Trigonal KZn2BO3F2 from first principles

KZn2BO3F2 was built from KBe2BO3F2 (R32) by replacing Be by Zn.

We optimised the atoms and lattice with plane-wave PBEsol in VASP, keeping the symmetry. We then ran r2SCAN+D3(BJ) (VASP) on the result. For comparison we relaxed it with the machine-learned potential SevenNet-l3i5.

Computing times, on virtual CPUs of a shared Intel Xeon server
Method | k-points | One run
PBEsol (VASP) | 7×7×7 | 5.3 min on 1 CPU
r2SCAN+D3(BJ) (VASP) | 7×7×7 | 8.5 min on 2 CPUs
SevenNet-l3i5 | n/a | under 1 s on 1 CPU
One run is the wall time to compute the 9-atom cell from scratch, at fixed geometry with those k-points, plus any analysis of its bands, orbitals and charges, which differs between methods.

A machine-learned potential finds that this structure, once disturbed, distorts and gains at least 5 meV per atom. Relaxed with PBEsol (Quantum ESPRESSO) in place of PBEsol (VASP), this cell has proportions that differ by 2%, so its geometry is uncertain.

The crystal is trigonal (R32). Its primitive cell in POSCAR format:
KZn2BO3F2
1.0
-4.9176 0 0
2.4588 -4.2588 0
2.4588 1.4196 6.8688
Zn B O F K
2 1 3 2 1
Direct
0.4078 0.2039 0.6117
0.5922 0.7961 0.3883
0 0.5 0.5
0 0.7796 0.5
0.7204 0.2204 0.5
0.2796 0.5 0.5
0.5899 0.2949 0.8848
0.4101 0.7051 0.1152
0 0 0

Property | Method and value
Band gap (eV) | PBEsol gives 3.39, r2SCAN+D3(BJ) gives 3.92
Formation energy (eV/atom) | PBEsol gives −2.175, SevenNet-l3i5 gives −2.191
Volume per atom (Å³) | PBEsol gives 15.98, SevenNet-l3i5 gives 17.23
Harmonic-mean electron mass (m_e) | PBEsol gives 0.550
Harmonic-mean hole mass (m_e) | PBEsol gives 2.00
Mean electronic permittivity | PBEsol gives 2.34

In PBEsol the gap is indirect; the valence edge is mainly O p. In Quantum ESPRESSO, PBEsol gives a volume per atom of 15.61 Å³.

At 0 K, PBEsol finds a vibration that is very soft or unstable, though PBEsol in the program Quantum ESPRESSO finds no imaginary vibration at the zone centre.